Computed properties of MoW2Ni3P3 (Amm2)

This crystal was derived from WNiP (P-62m) by replacing 33.3% of the W by Mo in an ordered pattern.

r2SCAN: meta-GGA DFT (our DFT code), gave the structure
HSE06: hybrid DFT (our DFT code), relaxed for itself
PBEsol: plane-wave DFT (our DFT code), relaxed for itself
MACE-MPA-0: machine-learned potential, relaxed for itself

Computing times, on virtual CPUs of a shared AMD EPYC server
Method | k-points | One run
r2SCAN (our DFT code) | 6×6×8 | 84 s on 1 CPU
r2SCAN (VASP) | 6×6×8 | not given
PBEsol (our DFT code) | 6×6×8 | 62 s on 1 CPU
r2SCAN (our DFT code, second run) | 6×6×8 | 56 s on 1 CPU
HSE06 (our DFT code) | 6×6×8 | 79 s on 6 CPUs
MACE-MPA-0 | n/a | under 1 s on 1 CPU
PBEsol+DMFT (w2dynamics) | 10×6×6 | not given
One run is the wall time to compute the 9-atom cell from scratch, at fixed geometry with those k-points, plus any analysis of its bands, orbitals and charges, which differs between methods. DMFT's k-points and times are for primitive cells, which can have fewer atoms, and one run covers its bands and all the iterations of its loop.

The properties listed below are for a state with no moment on Ni. The formation energy's elemental references include orthorhombic P. HSE06 tends to make a metal's bands too wide and its moments too large, so a GGA is often nearer to measurement. The density of states is a broadened average over interpolated bands, and can be 20% or more from the value at the Fermi level itself.

The crystal is orthorhombic (Amm2). Its primitive cell in POSCAR format:
MoW2Ni3P3
1.0
0 2.8893 -5.0045
0 2.9181 5.0211
3.7554 0 0
P Ni Mo W
3 3 1 2
Direct
0.9993 0 0
0.3337 0.6677 0.5
0.6661 0.3323 0.5
0.7496 0 0.5
0.2521 0.2535 0.5
0.9986 0.7465 0.5
0.4147 0 0
0.5859 0.5859 0
0 0.4141 0

Method | Formation energy (eV/atom) | Volume per atom (Å³) | Bulk modulus (GPa) | Density of states within 0.4 eV of E_F (states/eV per atom)
r2SCAN | −0.432 | 12.15 | n/a | 0.58
HSE06 | −0.463 | 12.03 | n/a | 0.43
PBEsol | −0.531 | 12.03 | n/a | 0.61
MACE-MPA-0 | −0.446 | 12.13 | 291 | n/a

It has no band gap in r2SCAN, and the states at the Fermi level are mainly W d, Ni d and Mo d. It has none in HSE06 either. Dynamical mean-field theory (PBEsol+DMFT in w2dynamics; U = 3.2 eV and J = 0.53 eV on Mo d; U = 8.5 eV and J = 0.93 eV on Ni d; a static U of 2 eV on P p) describes the paramagnet at 600 K. Such results depend on U and J, and some true Mott insulators stay metals. The paramagnet is a Fermi liquid. It has a mass enhancement of 1.1 and no large unscreened d moment.

At 0 K, MACE-MPA-0 finds no imaginary vibration in a supercell of 72 atoms.